Computed properties of AgCu2Sn5 (Cm)

This crystal was modelled from AgCu2Al5 (Cm; itself made from Al by substitution) by replacing Al by Sn.

We optimised the atoms and lattice with plane-wave r2SCAN in our DFT code, keeping the symmetry. For comparison we relaxed it with the hybrid HSE06 (our DFT code), PBEsol (our DFT code) and the machine-learned potential PET-OMat-S.

Computing times, on virtual CPUs of a shared AMD EPYC server
Method | k-points | One run
r2SCAN (our DFT code) | 13×13×4 | 4.3 min on 2 CPUs
r2SCAN (VASP) | 13×13×4 | not given
PBEsol (our DFT code) | 13×13×4 | 4.5 min on 1 CPU
r2SCAN+SOC (our DFT code) | 13×13×4 | 6.2 min on 8 CPUs
HSE06 (our DFT code) | 11×11×3 | 2.9 min on 12 CPUs
PET-OMat-S | n/a | under 1 s on 1 CPU
One run is the wall time to compute the 8-atom cell from scratch, at fixed geometry with those k-points, plus any analysis of its bands, orbitals and charges, which differs between methods.

The cell's proportions changed by 44% as it relaxed. A machine-learned potential finds that this structure, once disturbed, distorts and gains at least 25 meV per atom. HSE06 tends to make a metal's bands too wide and its moments too large, so a GGA is often nearer to measurement. The density of states is a broadened average over interpolated bands, and can be 20% or more from the value at the Fermi level itself.

Property | Method and value
Formation energy (eV/atom) | r2SCAN gives 0.163, HSE06 gives 0.118, PBEsol gives 0.047, PET-OMat-S gives 0.072
Volume per atom (Å³) | r2SCAN gives 22.01, HSE06 gives 22.07, PBEsol gives 21.38, PET-OMat-S gives 22.38
Density of states at E_F (states/eV per atom) | r2SCAN gives 0.38, HSE06 gives 0.34, PBEsol gives 0.40

It has no band gap in r2SCAN. It has none in HSE06 either.

At 0 K, PET-OMat-S finds a vibration that is very soft or unstable. In r2SCAN it is unstable against its elements.

The crystal is monoclinic (Cm). Its primitive cell in POSCAR format:
AgCu2Sn5
1.0
4.1755 -1.6211 -0.1216
4.1755 1.6211 -0.1216
-1.7288 0 13.0592
Sn Cu Ag
5 2 1
Direct
0.0305 0.0305 0.0676
0.2368 0.2368 0.3319
0.7251 0.7251 0.5894
0.4943 0.4943 0.7473
0.2633 0.2633 0.9034
0.7707 0.7707 0.168
0.4964 0.4964 0.2353
0.9829 0.9829 0.4572